Relaxed structures: MgTi2P2O10

Shear strain was applied to MgTi2P2O10 between [010] and [100]. The strain is the decrease of the right angle between them, in hundredths of a radian. Indices refer to the conventional cell of the ordered crystal (P21/c). Only the atoms relaxed in the strained cells.

MgTi2P2O10 (P21/c), +0.75% shear strain between [010] and [100], relaxed in PBEsol (VASP):
{"group": "P-1", "cell": {"a": 7.306, "b": 7.358, "c": 7.424, "alpha": 89.57, "beta": 89.79, "gamma": 60.66}, "sites": [["Mg", "1a", 0, 0, 0], ["Mg", "1f", 0.5, 0, 0.5], ["O", "2i", 0.0027, 0.7688, 0.8374], ["O", "2i", 0.0737, 0.5556, 0.2685], ["O", "2i", 0.0864, 0.0594, 0.7526], ["O", "2i", 0.1782, 0.7415, 0.493], ["O", "2i", 0.1871, 0.2139, 0.4954], ["O", "2i", 0.3123, 0.7863, 0.9962], ["O", "2i", 0.3226, 0.2579, 0.9923], ["O", "2i", 0.4122, 0.9402, 0.2527], ["O", "2i", 0.4274, 0.4448, 0.7672], ["O", "2i", 0.498, 0.2294, 0.336], ["P", "2i", 0.0043, 0.2448, 0.6206], ["P", "2i", 0.4941, 0.7562, 0.1214], ["Ti", "2i", 0.2085, 0.2661, 0.2233], ["Ti", "2i", 0.2908, 0.7346, 0.7239]]}

MgTi2P2O10 (P21/c), +1.5% shear strain between [010] and [100], relaxed in PBEsol (VASP):
{"group": "P-1", "cell": {"a": 7.306, "b": 7.358, "c": 7.425, "alpha": 89.14, "beta": 89.58, "gamma": 60.65}, "sites": [["Mg", "1a", 0, 0, 0], ["Mg", "1f", 0.5, 0, 0.5], ["O", "2i", 0.0031, 0.7678, 0.8381], ["O", "2i", 0.0741, 0.556, 0.269], ["O", "2i", 0.0856, 0.0591, 0.7523], ["O", "2i", 0.1786, 0.7409, 0.4934], ["O", "2i", 0.1867, 0.214, 0.4949], ["O", "2i", 0.3119, 0.7866, 0.9966], ["O", "2i", 0.323, 0.2574, 0.992], ["O", "2i", 0.4115, 0.94, 0.2529], ["O", "2i", 0.428, 0.4451, 0.7668], ["O", "2i", 0.4983, 0.2286, 0.3352], ["P", "2i", 0.0035, 0.2452, 0.6202], ["P", "2i", 0.4933, 0.7567, 0.1217], ["Ti", "2i", 0.208, 0.2666, 0.223], ["Ti", "2i", 0.2904, 0.7349, 0.7243]]}

MgTi2P2O10 (P21/c), +2.25% shear strain between [010] and [100], relaxed in PBEsol (VASP):
{"group": "P-1", "cell": {"a": 7.306, "b": 7.358, "c": 7.425, "alpha": 88.71, "beta": 89.37, "gamma": 60.65}, "sites": [["Mg", "1a", 0, 0, 0], ["Mg", "1f", 0.5, 0, 0.5], ["O", "2i", 0.0035, 0.7667, 0.8388], ["O", "2i", 0.0747, 0.5563, 0.2695], ["O", "2i", 0.0849, 0.0588, 0.7522], ["O", "2i", 0.179, 0.7405, 0.4937], ["O", "2i", 0.1864, 0.2141, 0.4945], ["O", "2i", 0.3115, 0.7868, 0.997], ["O", "2i", 0.3234, 0.257, 0.9916], ["O", "2i", 0.4107, 0.9398, 0.2529], ["O", "2i", 0.4286, 0.4453, 0.7661], ["O", "2i", 0.4986, 0.2278, 0.3345], ["P", "2i", 0.0028, 0.2457, 0.6198], ["P", "2i", 0.4924, 0.7572, 0.1221], ["Ti", "2i", 0.2077, 0.267, 0.2226], ["Ti", "2i", 0.2901, 0.7351, 0.7246]]}
